Relaxed structures: CdZnTe2

In CdZnTe2, one Cd atom in 9 was replaced by Al, Tl or Bi. All runs used one cell of 36 atoms, in which the atoms and the lattice relaxed.

Al substituting for Cd in CdZnTe2 (P3m1), 1 in 9, relaxed in PBEsol (VASP):
{"group": "R3m", "cell": {"a": 13.314, "c": 21.794}, "sites": [["Al", "3a", 0, 0, 0.8883], ["Cd", "3a", 0, 0, 0.2245], ["Cd", "3a", 0, 0, 0.5579], ["Cd", "18c", 0.0035, 0.3359, 0.8914], ["Te", "3a", 0, 0, 0.0112], ["Te", "3a", 0, 0, 0.3525], ["Te", "3a", 0, 0, 0.6861], ["Te", "9b", 0.2134, 0.1067, 0.8452], ["Te", "9b", 0.2204, 0.1102, 0.1726], ["Te", "9b", 0.2222, 0.1111, 0.5092], ["Te", "18c", 0.0005, 0.3348, 0.0198], ["Zn", "9b", 0.2201, 0.1101, 0.7215], ["Zn", "9b", 0.2217, 0.1108, 0.388], ["Zn", "9b", 0.2217, 0.4435, 0.7177]]}

Tl substituting for Cd in CdZnTe2 (P3m1), 1 in 9, spin-polarized, relaxed in PBEsol (VASP):
{"group": "R3m", "cell": {"a": 13.298, "c": 22.147}, "sites": [["Cd", "3a", 0, 0, 0.2243], ["Cd", "3a", 0, 0, 0.5561], ["Cd", "18c", 0.0005, 0.3347, 0.2244], ["Te", "3a", 0, 0, 0.0296], ["Te", "3a", 0, 0, 0.3515], ["Te", "3a", 0, 0, 0.6832], ["Te", "9b", 0.2184, 0.4369, 0.5038], ["Te", "9b", 0.2215, 0.443, 0.8435], ["Te", "9b", 0.2219, 0.4439, 0.1743], ["Te", "18c", 0.0013, 0.3346, 0.6844], ["Tl", "3a", 0, 0, 0.8945], ["Zn", "9b", 0.2207, 0.4414, 0.7246], ["Zn", "9b", 0.2216, 0.4432, 0.3849], ["Zn", "9b", 0.2222, 0.4444, 0.0549]]}

Bi substituting for Cd in CdZnTe2 (P3m1), 1 in 9, spin-polarized, relaxed in PBEsol (VASP):
{"group": "R3m", "cell": {"a": 13.269, "c": 22.318}, "sites": [["Bi", "3a", 0, 0, 0.9012], ["Cd", "3a", 0, 0, 0.2253], ["Cd", "3a", 0, 0, 0.5538], ["Cd", "18c", 0.0036, 0.3345, 0.5581], ["Te", "3a", 0, 0, 0.0369], ["Te", "3a", 0, 0, 0.3518], ["Te", "3a", 0, 0, 0.6803], ["Te", "9b", 0.2198, 0.4395, 0.5006], ["Te", "9b", 0.221, 0.4419, 0.8447], ["Te", "9b", 0.2211, 0.4421, 0.174], ["Te", "18c", 0.0025, 0.3357, 0.6839], ["Zn", "9b", 0.2196, 0.4392, 0.7268], ["Zn", "9b", 0.2219, 0.4438, 0.3815], ["Zn", "9b", 0.2221, 0.4442, 0.0551]]}
